Computed properties of CsRbSr2Bi2 (P4mm)

CsRbSr2Bi2 was derived from CsRbSr2As2 (P4mm) by replacing As by Bi.

The geometry is from HSE06 (VASP, 450 eV cutoff) under symmetry constraints. Values from r2SCAN (VASP) follow a separate relaxation.

Computing times, on virtual CPUs of a shared Intel Xeon server
Method | k-points | One run
HSE06 (VASP) | 4×4×3 | 9.2 min on 8 CPUs
r2SCAN (VASP) | 4×4×3 | 2.7 min on 1 CPU
LAK (VASP) | 4×4×3 | 4.6 min on 1 CPU
LC-ωPBE (VASP) | 3×3×2 | 3.2 min on 12 CPUs
One run is the wall time to compute the 6-atom cell from scratch, at fixed geometry with those k-points, plus any analysis of its bands, orbitals and charges, which differs between methods. Semilocal runs correct the energies, forces and stresses of LC-ωPBE (VASP) for a coarse k-mesh, and a single run's time leaves them out.

Spin-orbit coupling is left out of the properties listed below, though the crystal holds Bi. For the thermal conductivity, force constants were fitted to randomly displaced supercells, with k-meshes of their own, for the phonons' Boltzmann equation with three-phonon, four-phonon and isotope scattering. The crystal is perfect, ordered and at its 0 K volume, and conduction and scattering by electrons are left out. With r2SCAN or PBEsol, half of about 90 measured crystals came within a fifth and nine in ten within a factor of 2, not counting the softest and most anharmonic, for which no value is given. Heat that tunnels between modes is added, by Wigner's formula. Where no program gave Born charges under r2SCAN, PBEsol's were used, which in eleven tests changed a value by up to 4%. Where vibrations are sensitive to thermal motion, as here, PBEsol has typically come out a sixth too low. A random alloy can conduct several times less than an ordered one, and tens of times less if its masses differ widely.

{"space_group": "P4mm (No. 99)", "abc_angstrom": [5.776, 5.776, 8.915], "angles": [90, 90, 90], "sites": [["Bi", "1a", 0, 0, 0.4202], ["Bi", "1b", 0.5, 0.5, 0.8211], ["Rb", "1b", 0.5, 0.5, 0.2494], ["Sr", "2c", 0, 0.5, 0.6196], ["Cs", "1a", 0, 0, 0.9886]]}

Band gap (eV): HSE06 gives 1.16, r2SCAN gives 1.08
Formation energy (eV/atom): HSE06 gives −0.808, r2SCAN gives −0.890
Volume per atom (Å³): HSE06 gives 49.57, r2SCAN gives 49.43
Mean lattice thermal conductivity at 300 K (W/(m K)): r2SCAN gives 0.582

In HSE06 the gap is indirect; the valence edge is mainly Bi p. LC-ωPBE typically makes a semiconductor's gap 4.5 eV too wide. The hybrid LC-ωPBE in the program VASP disagrees on the band gap, giving 5.16 eV. All-electron PBEsol in the program FLEUR disagrees on the band gap, giving 0.57 eV.

At 0 K, PBEsol in the program VASP finds no imaginary vibration at the zone centre.